Trigonal Zr4C3P from first principles

The starting structure is a calculated one, made by putting other elements into a structure from the Materials Project or the Crystallography Open Database and relaxing it with the learned potential PET-OMat.

Structure relaxed by r2SCAN in our DFT code. Relaxed separately: PBEsol (our DFT code) and the machine-learned potential MACE-MPA-0.

Computing times, on virtual CPUs of a shared AMD EPYC server
Method | k-points | One run
r2SCAN (our DFT code) | 12×12×12 | 1.8 min on 1 CPU
r2SCAN (VASP) | 12×12×12 | not given
PBEsol (our DFT code) | 12×12×12 | 65 s on 1 CPU
OFR2 (VASP) | 12×12×12 | not given
TASK (VASP) | 12×12×12 | not given
r2SCAN+SOC (our DFT code) | 12×12×12 | 2.5 min on 2 CPUs
HSE06 (our DFT code) | 11×11×11 | 37 s on 16 CPUs
MACE-MPA-0 | n/a | under 1 s on 1 CPU
One run is the wall time to compute the 8-atom cell from scratch, at fixed geometry with those k-points, plus any analysis of its bands, orbitals and charges, which differs between methods.

The formation energy's elemental references include diamond-cubic C and orthorhombic P. The density of states is a broadened average over interpolated bands, and can be 20% or more from the value at the Fermi level itself.

The crystal is trigonal (R-3m). Its primitive cell in extended XYZ format, in Å:
8
Lattice="-3.4084 0 0 1.7042 -2.9518 0 1.7042 0.9839 11.4232" pbc="T T T"
C 0 0 0
C 0 0 8.689
C 0 -1.968 2.735
P 1.704 -0.984 5.712
Zr 0 0 3.946
Zr 0 -1.968 7.478
Zr -1.704 -0.984 1.31
Zr 1.704 -0.984 10.113

Property | Method and value
Formation energy (eV/atom) | r2SCAN gives −1.174, PBEsol gives −1.059, MACE-MPA-0 gives −0.990
Volume per atom (Å³) | r2SCAN gives 14.37, PBEsol gives 13.97, MACE-MPA-0 gives 14.29
Bulk modulus (GPa) | PBEsol gives 206, MACE-MPA-0 gives 202
Density of states at E_F (states/eV per atom) | r2SCAN gives 0.15, PBEsol gives 0.17
Shear modulus (GPa) | PBEsol gives 146, MACE-MPA-0 gives 127
Debye temperature from elasticity (K) | PBEsol gives 652, MACE-MPA-0 gives 612
Highest phonon at Γ (cm⁻¹) | PBEsol gives 616, MACE-MPA-0 gives 608

It has no band gap in r2SCAN, and the states at the Fermi level are mainly Zr d. It has none in HSE06 either.

At 0 K, PBEsol finds no imaginary vibration at the zone centre.